Relaxed structures: B3Si

In B3Si, one B atom in 48 (site 1 of 4) was replaced by Be or Cu. All runs used one cell of 64 atoms, in which the atoms and the lattice relaxed.

B3Si (Imma), relaxed in r2SCANh:
{"group": "Imma", "cell": {"a": 8.353, "b": 12.536, "c": 6.197}, "sites": [["B", "8h", 0, 0.0691, 0.7286], ["B", "8h", 0, 0.0743, 0.2764], ["B", "16j", 0.1107, 0.1126, 0.5027], ["B", "16j", 0.1749, 0.0016, 0.3448], ["Si", "8h", 0, 0.1545, 0.0026], ["Si", "8i", 0.231, 0.25, 0.564]]}

Be substituting for B (site 1 of 4) in B3Si (Imma), 1 in 48, spin-polarized, relaxed in r2SCAN:
64
Lattice="-4.161 6.3061 3.1462 4.161 6.3061 3.1462 4.161 6.2606 -9.3471" pbc="T T T"
B 4.161 7.181 -7.656
B 3.242 7.677 -6.275
B 5.08 7.677 -6.275
B 3.243 11.138 -6.181
B 5.079 11.138 -6.181
Si 2.256 9.39 -5.833
Si 6.066 9.39 -5.833
B 2.7 6.198 -5.322
B 2.705 12.578 -5.244
B 5.617 12.578 -5.244
B 4.161 11.703 -4.777
B 4.161 13.501 -4.811
Be 4.161 7.221 -4.661
B 0 11.677 -4.532
B 1.474 6.283 -4.053
B 1.453 12.578 -4.06
B 6.869 12.578 -4.06
Si 1.954 9.413 -3.521
B 0.926 4.881 -3.076
B 0.924 7.716 -3.112
B -0.924 11.12 -3.127
B 0.924 11.12 -3.127
Si 4.161 14.527 -3.106
Si 4.161 16.913 -3.086
Si 4.161 10.706 -3.032
Si 4.161 8.386 -2.909
Si 1.93 3.143 -2.7
B 1.461 12.505 -2.175
B 1.461 6.323 -2.129
B 0 5.43 -1.67
B 0 7.241 -1.703
B 0 11.581 -1.721
B 4.161 13.481 -1.377
B 4.161 7.255 -1.31
B 4.161 11.691 -1.339
B 2.704 6.326 -0.933
B 2.687 12.589 -0.907
Si 2.207 15.719 -0.375
Si 0 1.934 0.006
Si 0 4.349 0.039
Si 0 8.241 0.016
Si 0 10.657 0.021
B 3.237 14.022 0.034
B 3.231 7.709 0.08
B 5.091 7.709 0.08
B 3.235 11.188 0.07
Si 2.231 9.45 0.446
B -2.701 6.267 1
B 2.701 6.267 1
B 2.701 12.63 1.017
B 4.161 7.153 1.466
B 0 7.163 1.72
B 0 11.748 1.74
B 0 5.356 1.753
B -1.459 6.271 2.184
B 1.459 6.271 2.184
B 1.458 12.632 2.213
Si -1.925 9.452 2.757
Si 1.925 9.452 2.757
B -0.925 7.713 3.125
B 0.925 7.713 3.125
B -0.924 11.187 3.146
B 0.924 11.187 3.146
B 0 11.656 4.56

Be substituting for B (site 1 of 4) in B3Si (Imma), 1 in 48, spin-polarized, relaxed in PBEsol (doubtful):
64
Lattice="-4.1322 6.3022 3.1453 4.1322 6.3022 3.1453 4.1322 6.2518 -9.3346" pbc="T T T"
B 4.132 7.169 -7.638
B 3.212 7.665 -6.257
B 5.052 7.665 -6.257
B 3.216 11.125 -6.173
B 5.048 11.125 -6.173
Si 2.237 9.379 -5.831
Si 6.028 9.379 -5.831
B 2.674 6.202 -5.318
B 2.681 12.564 -5.243
B 5.584 12.564 -5.243
B 4.132 11.689 -4.772
B 4.132 13.484 -4.802
Be 4.132 7.21 -4.656
B 0 11.667 -4.515
B 1.471 6.277 -4.038
B 1.45 12.563 -4.038
B 6.814 12.563 -4.038
Si 1.941 9.407 -3.514
B 0.922 4.874 -3.072
B 0.921 7.711 -3.106
B -0.925 11.112 -3.115
B 0.925 11.112 -3.115
Si 4.132 14.507 -3.096
Si 4.132 16.9 -3.069
Si 4.132 10.701 -3.028
Si 4.132 8.374 -2.907
Si 1.92 3.139 -2.699
B 1.458 12.504 -2.173
B 1.455 6.315 -2.136
B 0 5.424 -1.671
B 0 7.23 -1.7
B 0 11.58 -1.715
B 4.132 13.472 -1.37
B 4.132 7.241 -1.308
B 4.132 11.683 -1.335
B 2.679 6.318 -0.923
B 2.661 12.579 -0.893
Si 2.191 15.709 -0.368
Si 0 1.927 0.007
Si 0 4.35 0.038
Si 0 8.231 0.02
Si 0 10.658 0.025
B 3.212 14.013 0.039
B 3.206 7.703 0.079
B 5.058 7.703 0.079
B 3.21 11.176 0.073
Si 2.212 9.441 0.446
B -2.676 6.264 0.992
B 2.676 6.264 0.992
B 2.677 12.617 1.01
B 4.132 7.147 1.464
B 0 7.16 1.723
B 0 11.736 1.747
B 0 5.356 1.753
B -1.454 6.268 2.193
B 1.454 6.268 2.193
B 1.453 12.621 2.223
Si -1.915 9.445 2.761
Si 1.915 9.445 2.761
B -0.922 7.709 3.125
B 0.922 7.709 3.125
B -0.921 11.178 3.149
B 0.921 11.178 3.149
B 0 11.65 4.561

Cu substituting for B (site 1 of 4) in B3Si (Imma), 1 in 48, relaxed in r2SCAN:
64
Lattice="-4.1543 6.3203 3.1708 4.1543 6.3203 3.1708 4.1543 6.2574 -9.3848" pbc="T T T"
B 4.154 7.15 -7.741
B 3.237 7.708 -6.402
B 5.072 7.708 -6.402
B 3.241 11.142 -6.186
B 5.068 11.142 -6.186
Si 2.263 9.386 -5.87
Si 6.045 9.386 -5.87
B 2.714 6.156 -5.338
B 2.701 12.585 -5.253
B 5.607 12.585 -5.253
B 4.154 11.717 -4.783
B 4.154 13.515 -4.82
Cu 4.154 7.373 -4.596
B 0 11.671 -4.558
B 1.489 6.306 -4.054
B 1.449 12.587 -4.076
B 6.859 12.587 -4.076
Si 1.985 9.396 -3.55
B -0.916 11.1 -3.157
B 0.916 11.1 -3.157
B 0.924 4.896 -3.077
B 0.921 7.734 -3.111
Si 4.154 14.547 -3.104
Si 4.154 16.918 -3.093
Si 4.154 10.782 -3.002
Si 4.154 8.524 -2.758
Si 1.922 3.146 -2.699
B 1.44 12.476 -2.167
B 1.462 6.338 -2.124
B 0 5.443 -1.667
B 0 7.257 -1.701
B 0 11.5 -1.734
B 4.154 13.523 -1.354
B 4.154 7.269 -1.27
B 4.154 11.748 -1.315
B 2.697 6.338 -0.922
B 2.666 12.626 -0.883
Si 2.169 15.717 -0.379
Si 0 1.93 -0.019
Si 0 8.239 0.037
Si 0 10.659 0.042
Si 0 4.356 0.051
B 3.22 7.711 0.111
B 3.23 11.217 0.094
B 3.233 14.055 0.06
Si 2.232 9.466 0.471
B -2.694 6.269 1.021
B 2.694 6.269 1.021
B 2.692 12.658 1.047
B 4.154 7.15 1.484
B 0 7.166 1.744
B 0 5.358 1.78
B 0 11.775 1.767
B -1.458 6.274 2.211
B 1.458 6.274 2.211
B 1.457 12.658 2.249
Si -1.922 9.466 2.784
Si 1.922 9.466 2.784
B -0.925 7.722 3.148
B 0.925 7.722 3.148
B -0.923 11.208 3.175
B 0.923 11.208 3.175
B 0.934 14.031 3.281
B 0 11.669 4.595

Cu substituting for B (site 1 of 4) in B3Si (Imma), 1 in 48, relaxed in PBEsol:
64
Lattice="-4.131 6.3063 3.1659 4.131 6.3063 3.1659 4.131 6.2471 -9.3771" pbc="T T T"
B 4.131 7.133 -7.731
B 3.214 7.69 -6.393
B 5.048 7.69 -6.393
B 3.219 11.12 -6.187
B 5.043 11.12 -6.187
Si 2.246 9.367 -5.872
Si 6.016 9.367 -5.872
B 2.691 6.15 -5.345
B 2.681 12.558 -5.259
B 5.581 12.558 -5.259
B 4.131 11.691 -4.789
B 4.131 13.483 -4.821
Cu 4.131 7.359 -4.588
B 0 11.646 -4.552
B 1.446 12.557 -4.067
B 6.816 12.557 -4.067
B 1.487 6.298 -4.049
Si 1.977 9.381 -3.549
B -0.914 11.079 -3.154
B 0.914 11.079 -3.154
B 0.922 4.889 -3.078
B 0.917 7.72 -3.107
Si 4.131 14.511 -3.104
Si 4.131 16.886 -3.093
Si 4.131 10.771 -3.008
Si 1.913 3.141 -2.702
Si 4.131 8.505 -2.744
B 1.44 12.457 -2.179
B 1.459 6.325 -2.129
B 0 5.433 -1.672
B 0 7.239 -1.702
B 0 11.485 -1.735
B 4.131 13.498 -1.353
B 4.131 7.243 -1.268
B 4.131 11.728 -1.314
B 2.676 6.321 -0.916
B 2.644 12.604 -0.883
Si 2.154 15.687 -0.384
Si 0 1.921 -0.02
Si 0 4.354 0.045
Si 0 8.219 0.037
Si 0 10.647 0.042
B 3.2 7.695 0.108
B 3.209 11.195 0.088
B 3.214 14.027 0.059
Si 2.218 9.448 0.464
B -2.674 6.255 1.012
B 2.674 6.255 1.012
B 2.672 12.632 1.037
B 4.131 7.133 1.477
B 0 7.151 1.743
B 0 5.349 1.776
B 0 11.747 1.768
B -1.455 6.261 2.212
B 1.455 6.261 2.212
B 1.455 12.628 2.25
Si -1.913 9.446 2.779
Si 1.913 9.446 2.779
B -0.922 7.704 3.144
B 0.922 7.704 3.144
B -0.921 11.182 3.171
B 0.921 11.182 3.171
B 0.931 14.002 3.274
B 0 11.645 4.586

Cu substituting for B (site 1 of 4) in B3Si (Imma), 1 in 48, relaxed in r2SCAN+D3(BJ):
64
Lattice="-4.1353 6.3003 3.1605 4.1353 6.3003 3.1605 4.1353 6.2382 -9.3553" pbc="T T T"
B 4.135 7.128 -7.717
B 3.22 7.686 -6.381
B 5.05 7.686 -6.381
B 3.224 11.105 -6.169
B 5.047 11.105 -6.169
Si 2.246 9.356 -5.854
Si 6.024 9.356 -5.854
B 2.7 6.139 -5.322
B 2.688 12.544 -5.238
B 5.583 12.544 -5.238
B 4.135 11.676 -4.767
B 4.135 13.471 -4.804
Cu 4.135 7.353 -4.578
B 0 11.634 -4.545
B 1.445 12.547 -4.061
B 6.826 12.547 -4.061
B 1.485 6.287 -4.04
Si 1.982 9.368 -3.537
B 0.922 4.879 -3.07
B 0.919 7.713 -3.1
B -0.914 11.064 -3.146
B 0.914 11.064 -3.146
Si 4.135 14.5 -3.096
Si 4.135 16.865 -3.086
Si 4.135 10.75 -2.989
Si 1.918 3.136 -2.695
Si 4.135 8.498 -2.742
B 1.435 12.439 -2.161
B 1.457 6.318 -2.119
B 0 5.425 -1.663
B 0 7.235 -1.695
B 0 11.463 -1.726
B 4.135 13.483 -1.351
B 4.135 7.243 -1.268
B 4.135 11.712 -1.312
B 2.683 6.316 -0.918
B 2.651 12.588 -0.88
Si 2.153 15.668 -0.376
Si 0 1.923 -0.02
Si 0 8.216 0.035
Si 0 10.624 0.041
Si 0 4.342 0.051
B 3.203 7.688 0.107
B 3.213 11.18 0.091
B 3.216 14.014 0.06
Si 2.218 9.436 0.466
B -2.68 6.249 1.015
B 2.68 6.249 1.015
B 2.678 12.619 1.042
B 4.135 7.129 1.477
B 0 7.145 1.737
B 0 5.341 1.772
B 0 11.735 1.76
B -1.454 6.254 2.205
B 1.454 6.254 2.205
B 1.453 12.616 2.242
Si -1.917 9.437 2.775
Si 1.917 9.437 2.775
B -0.922 7.699 3.14
B 0.922 7.699 3.14
B -0.921 11.17 3.167
B 0.921 11.17 3.167
B 0.932 13.988 3.268
B 0 11.632 4.581

Cu substituting for B (site 1 of 4) in B3Si (Imma), 1 in 48, relaxed in r2SCANh:
64
Lattice="-4.1475 6.3163 3.1687 4.1475 6.3163 3.1687 4.1475 6.2517 -9.3753" pbc="T T T"
B 4.148 7.143 -7.734
B 3.236 7.703 -6.394
B 5.059 7.703 -6.394
B 3.234 11.134 -6.178
B 5.061 11.134 -6.178
Si 2.262 9.379 -5.862
Si 6.034 9.379 -5.862
B 2.715 6.146 -5.33
B 2.696 12.577 -5.245
B 5.599 12.577 -5.245
B 4.148 11.709 -4.776
B 4.148 13.505 -4.814
Cu 4.148 7.358 -4.578
B 0 11.663 -4.555
B 1.446 12.579 -4.069
B 6.849 12.579 -4.069
B 1.489 6.3 -4.046
Si 1.98 9.388 -3.548
B -0.915 11.087 -3.156
B 0.915 11.087 -3.156
B 0.923 4.891 -3.072
B 0.92 7.729 -3.107
Si 4.148 14.535 -3.099
Si 4.148 16.908 -3.091
Si 4.148 10.779 -2.996
Si 1.918 3.144 -2.696
Si 4.148 8.525 -2.749
B 1.433 12.463 -2.161
B 1.46 6.333 -2.121
B 0 5.439 -1.664
B 0 7.251 -1.697
B 0 11.476 -1.734
B 4.148 13.512 -1.35
B 4.148 7.265 -1.268
B 4.148 11.741 -1.311
B 2.692 6.334 -0.92
B 2.659 12.617 -0.877
Si 2.168 15.704 -0.38
Si 0 1.928 -0.022
Si 0 8.233 0.038
Si 0 10.647 0.046
Si 0 4.355 0.052
B 3.214 7.708 0.111
B 3.225 11.208 0.096
B 3.228 14.045 0.062
Si 2.229 9.46 0.472
B -2.689 6.265 1.019
B 2.689 6.265 1.019
B 2.688 12.649 1.048
B 4.148 7.145 1.482
B 0 7.161 1.742
B 0 5.356 1.78
B 0 11.768 1.765
B -1.456 6.271 2.21
B 1.456 6.271 2.21
B 1.456 12.651 2.249
Si -1.916 9.461 2.777
Si 1.916 9.461 2.777
B -0.923 7.718 3.146
B 0.923 7.718 3.146
B -0.922 11.201 3.172
B 0.922 11.201 3.172
B 0.933 14.024 3.28
B 0 11.662 4.591

Cu substituting for B (site 1 of 4) in B3Si (Imma), 1 in 48, relaxed in HSE06:
64
Lattice="-4.1384 6.3144 3.1713 4.1384 6.3144 3.1713 4.1384 6.2449 -9.3727" pbc="T T T"
B 4.138 7.132 -7.736
B 3.235 7.695 -6.396
B 5.041 7.695 -6.396
B 3.227 11.128 -6.174
B 5.05 11.128 -6.174
Si 2.265 9.371 -5.856
Si 6.012 9.371 -5.856
B 2.715 6.136 -5.33
B 2.689 12.567 -5.242
B 5.588 12.567 -5.242
B 4.138 11.7 -4.775
B 4.138 13.493 -4.81
Cu 4.138 7.353 -4.557
B 0 11.655 -4.549
B 1.442 12.57 -4.063
B 6.834 12.57 -4.063
B 1.491 6.3 -4.044
Si 1.968 9.379 -3.548
B -0.912 11.076 -3.155
B 0.912 11.076 -3.155
B 0.921 4.893 -3.073
B 0.918 7.723 -3.105
Si 4.138 14.525 -3.094
Si 4.138 16.896 -3.082
Si 4.138 10.783 -2.988
Si 1.9 3.142 -2.692
Si 4.138 8.537 -2.731
B 1.423 12.45 -2.159
B 1.459 6.33 -2.122
B 0 5.438 -1.667
B 0 7.246 -1.698
B 0 11.458 -1.733
B 4.138 7.261 -1.263
B 4.138 11.744 -1.305
B 4.138 13.508 -1.343
B 2.684 6.332 -0.915
B 2.647 12.614 -0.873
Si 2.17 15.693 -0.377
Si 0 1.927 -0.025
Si 0 8.226 0.042
Si 0 4.354 0.052
B 3.208 7.702 0.115
Si 0 10.639 0.052
B 3.217 11.208 0.099
B 3.221 14.037 0.066
Si 2.239 9.456 0.479
B -2.682 6.262 1.02
B 2.682 6.262 1.02
B 2.679 12.644 1.05
B 4.138 7.139 1.482
B 0 7.157 1.75
B 0 5.356 1.783
B 0 11.766 1.773
B -1.455 6.269 2.215
B 1.455 6.269 2.215
B 1.454 12.646 2.256
Si -1.901 9.458 2.782
Si 1.901 9.458 2.782
B -0.921 7.713 3.149
B 0.921 7.713 3.149
B -0.92 11.2 3.178
B 0.92 11.2 3.178
B 0.931 14.016 3.286
B 0 11.659 4.595
